Relaxed structures: AgHg3SbO6

In AgHg3SbO6, a fraction x of the Sb atoms was replaced by Bi. Every composition used one cell of 22 atoms with 2 of these sites, and the atoms and the lattice relaxed.

AgHg3SbO6 (R-3c), relaxed in r2SCAN (VASP):
{"group": "R-3c", "cell": {"a": 9.656, "c": 12.587}, "sites": [["Ag", "6a", 0, 0, 0.25], ["Hg", "18e", 0, 0.3398, 0.25], ["O", "36f", 0.0887, 0.193, 0.406], ["Sb", "6b", 0, 0, 0]]}

AgHg3SbO6 (R-3c), relaxed in PBEsol (VASP):
{"group": "R-3c", "cell": {"a": 9.635, "c": 12.479}, "sites": [["Ag", "6a", 0, 0, 0.25], ["Hg", "18e", 0, 0.3381, 0.25], ["O", "36f", 0.0889, 0.1943, 0.4043], ["Sb", "6b", 0, 0, 0]]}

AgHg3SbO6 (R-3c), relaxed in SCAN+rVV10 (VASP):
{"group": "R-3c", "cell": {"a": 9.58, "c": 12.525}, "sites": [["Ag", "6a", 0, 0, 0.25], ["Hg", "18e", 0, 0.3383, 0.25], ["O", "36f", 0.0881, 0.1939, 0.4054], ["Sb", "6b", 0, 0, 0]]}

Ag2Hg6BiSbO12 (R-3), relaxed in PBEsol (VASP):
{"group": "R-3", "cell": {"a": 9.728, "c": 12.549}, "sites": [["Ag", "6c", 0, 0, 0.2513], ["Bi", "3a", 0, 0, 0], ["Hg", "18f", 0.0018, 0.3312, 0.5794], ["O", "18f", 0.09, 0.1925, 0.4044], ["O", "18f", 0.0934, 0.8915, 0.8986], ["Sb", "3b", 0, 0, 0.5]]}

Ag2Hg6BiSbO12 (R-3), relaxed in SCAN+rVV10 (VASP):
{"group": "R-3", "cell": {"a": 9.678, "c": 12.601}, "sites": [["Ag", "6c", 0, 0, 0.2509], ["Bi", "3a", 0, 0, 0], ["Hg", "18f", 0.002, 0.3309, 0.5801], ["O", "18f", 0.0888, 0.192, 0.4055], ["O", "18f", 0.0929, 0.8906, 0.8999], ["Sb", "3b", 0, 0, 0.5]]}

AgHg3BiO6 (R-3c), relaxed in PBEsol (VASP):
{"group": "R-3c", "cell": {"a": 9.812, "c": 12.602}, "sites": [["Ag", "6a", 0, 0, 0.25], ["Bi", "6b", 0, 0, 0], ["Hg", "18e", 0, 0.3335, 0.25], ["O", "36f", 0.0941, 0.2005, 0.3986]]}

AgHg3BiO6 (R-3c), relaxed in SCAN+rVV10 (VASP):
{"group": "R-3c", "cell": {"a": 9.761, "c": 12.657}, "sites": [["Ag", "6a", 0, 0, 0.25], ["Bi", "6b", 0, 0, 0], ["Hg", "18e", 0, 0.3336, 0.25], ["O", "36f", 0.0932, 0.2008, 0.3998]]}
